Relaxed structures: FePtCu2

Films of FePtCu2 with (100) faces were cut to different thicknesses. Each has the bulk's composition, and bare surfaces. The in-plane lattice was held at the bulk's, and all atoms relaxed.

The (100) surface of FePtCu2 (I-4m2), 3.7 Å film, spin-polarized, relaxed in r2SCAN:
8
Lattice="7.2399 0 0 0 3.7589 0 0 0 14.844" pbc="T T F"
Cu 1.857 0 6.425
Fe 3.708 1.879 6.501
Cu 7.143 1.879 6.453
Pt 5.391 0 6.691
Pt 1.771 1.879 8.153
Fe 0.089 0 8.343
Cu 3.523 0 8.391
Cu 5.477 1.879 8.419

The (100) surface of FePtCu2 (I-4m2), 3.7 Å film, spin-polarized, relaxed in PBEsol:
8
Lattice="7.3078 0 0 0 3.6892 0 0 0 14.844" pbc="T T F"
Cu 1.959 0 6.42
Cu 7.189 1.845 6.402
Pt 5.382 0 6.704
Fe 3.739 1.845 6.682
Pt 1.728 1.845 8.14
Fe 0.085 0 8.162
Cu 3.535 0 8.442
Cu 5.613 1.845 8.424

The (100) surface of FePtCu2 (I-4m2), 5.5 Å film, spin-polarized, relaxed in r2SCAN:
12
Lattice="7.2399 0 0 0 3.7589 0 0 0 16.688" pbc="T T F"
Fe 3.618 1.879 6.42
Cu 1.842 0 6.547
Pt 5.396 0 6.537
Cu 7.226 1.879 6.488
Fe 0.02 0 8.344
Cu 3.624 0 8.344
Pt 1.818 1.879 8.344
Cu 5.431 1.879 8.344
Cu 1.842 0 10.141
Pt 5.396 0 10.152
Cu 7.226 1.879 10.2
Fe 3.618 1.879 10.268

The (100) surface of FePtCu2 (I-4m2), 5.5 Å film, spin-polarized, relaxed in PBEsol:
12
Lattice="7.3078 0 0 0 3.6892 0 0 0 16.688" pbc="T T F"
Pt 5.447 0 6.542
Fe 3.683 1.845 6.53
Cu 7.298 1.845 6.517
Cu 1.846 0 6.564
Cu 3.65 0 8.344
Fe 7.305 0 8.344
Pt 1.819 1.845 8.344
Cu 5.486 1.845 8.344
Cu 1.846 0 10.124
Pt 5.447 0 10.146
Fe 3.683 1.845 10.158
Cu 7.298 1.845 10.171

The (100) surface of FePtCu2 (I-4m2), 7.4 Å film, spin-polarized, relaxed in r2SCAN:
16
Lattice="7.2399 0 0 0 3.7589 0 0 0 18.5321" pbc="T T F"
Fe 3.625 1.879 6.437
Cu 1.876 0 6.518
Pt 5.369 0 6.534
Cu 7.205 1.879 6.465
Fe 0.004 0 8.262
Pt 1.825 1.879 8.29
Cu 3.629 0 8.378
Cu 5.426 1.879 8.354
Cu 1.806 0 10.178
Pt 5.445 0 10.242
Cu 0.009 1.879 10.154
Fe 3.624 1.879 10.27
Pt 1.749 1.879 11.998
Cu 5.496 1.879 12.014
Fe 0.005 0 12.095
Cu 3.585 0 12.067

The (100) surface of FePtCu2 (I-4m2), 7.4 Å film, spin-polarized, relaxed in PBEsol:
16
Lattice="7.3078 0 0 0 3.6892 0 0 0 18.5321" pbc="T T F"
Cu 1.879 0 6.54
Fe 3.692 1.845 6.549
Cu 7.278 1.845 6.51
Pt 5.425 0 6.57
Fe 0.001 0 8.274
Pt 1.83 1.845 8.304
Cu 3.651 0 8.387
Cu 5.475 1.845 8.373
Cu 7.305 1.845 10.145
Cu 1.821 0 10.159
Pt 5.484 0 10.228
Fe 3.655 1.845 10.258
Fe 0.038 0 11.983
Cu 3.624 0 12.022
Pt 1.771 1.845 11.962
Cu 5.533 1.845 11.992
